Computed properties of NbV2S6 (R-3)

This crystal was modelled from MoSn2S6 (R-3; itself made from SnS2 by substitution) by replacing Sn by V, then replacing Mo by Nb.

The geometry is from rVV10 (our DFT code, 420 eV cutoff) under symmetry constraints. Single-point runs followed with the hybrid HSE06 (our DFT code) and v2-sregTM (VASP). Values from r2SCAN+rVV10 (our DFT code) follow a separate relaxation.

Computing times, on virtual CPUs of a shared AMD EPYC server
Method | k-points | One run
rVV10 (our DFT code) | 7×7×7 | 64 s on 1 CPU
r2SCAN+rVV10 (our DFT code) | 7×7×7 | 56 s on 2 CPUs
v2-sregTM (VASP) | 7×7×7 | not given
HSE06 (our DFT code) | 7×7×7 | 65 s on 12 CPUs
HSEsol (our DFT code) | 4×4×4 | 2.1 min on 2 CPUs
PBEsol+DMFT (w2dynamics) | 8×8×8 | not given
One run is the wall time to compute the 9-atom cell from scratch, at fixed geometry with those k-points, plus any analysis of its bands, orbitals and charges, which differs between methods. DMFT's k-points and times are for primitive cells, which can have fewer atoms, and one run covers its bands and all the iterations of its loop.

The formation energy's elemental references include the S8 molecule. HSE06 tends to make a metal's bands too wide and its moments too large, so a GGA is often nearer to measurement. v2-sregTM is a simplified and regularised form of Tao and Mo's meta-GGA. The density of states is a broadened average over interpolated bands, and can be 20% or more from the value at the Fermi level itself. Bulk NbV2S6 was computed with parallel spins. At its relaxed geometry under rVV10, the lower of two antiparallel starts ends within 15 meV per magnetic atom, so the true order is left open. The geometry comes from the rVV10 functional, which tends to make lattice constants too large, by up to about 3%.

Trigonal, R-3 (No. 148, hexagonal axes), with a = 5.757 Å, c = 17.471 Å
S 18f (0.0103, 0.3331, 0.2487)
Nb 3a (0, 0, 0)
V 6c (0, 0, 0.3334)

At 0 K, rVV10 finds it unstable, with imaginary vibration at the zone centre (down to 43i cm⁻¹).

Property | Method and value
Formation energy (eV/atom) | rVV10 gives −1.031
Spin moment per atom (μB) | rVV10 gives 0.19, HSE06 gives 0.33, r2SCAN+rVV10 gives 0.33, v2-sregTM gives 0.26
Volume per atom (Å³) | rVV10 gives 18.57
Density of states at E_F (states/eV per atom) | rVV10 gives 0.59, HSE06 gives 0.14, r2SCAN+rVV10 gives 0.49, v2-sregTM gives 0.59
Highest phonon at Γ (cm⁻¹) | rVV10 gives 379

It has no band gap in rVV10. It has none in HSE06 either. Dynamical mean-field theory (PBEsol+DMFT in w2dynamics; U = 3 eV and J = 0.48 eV on Nb d; U = 4.9 eV and J = 0.64 eV on V d; a static U of 3 eV on S p) describes the paramagnet at 600 K. Such results depend on U and J, and some true Mott insulators stay metals. The paramagnet is a Fermi liquid. It has a mass enhancement of 1.6 and unscreened d moments of up to 0.7 μB.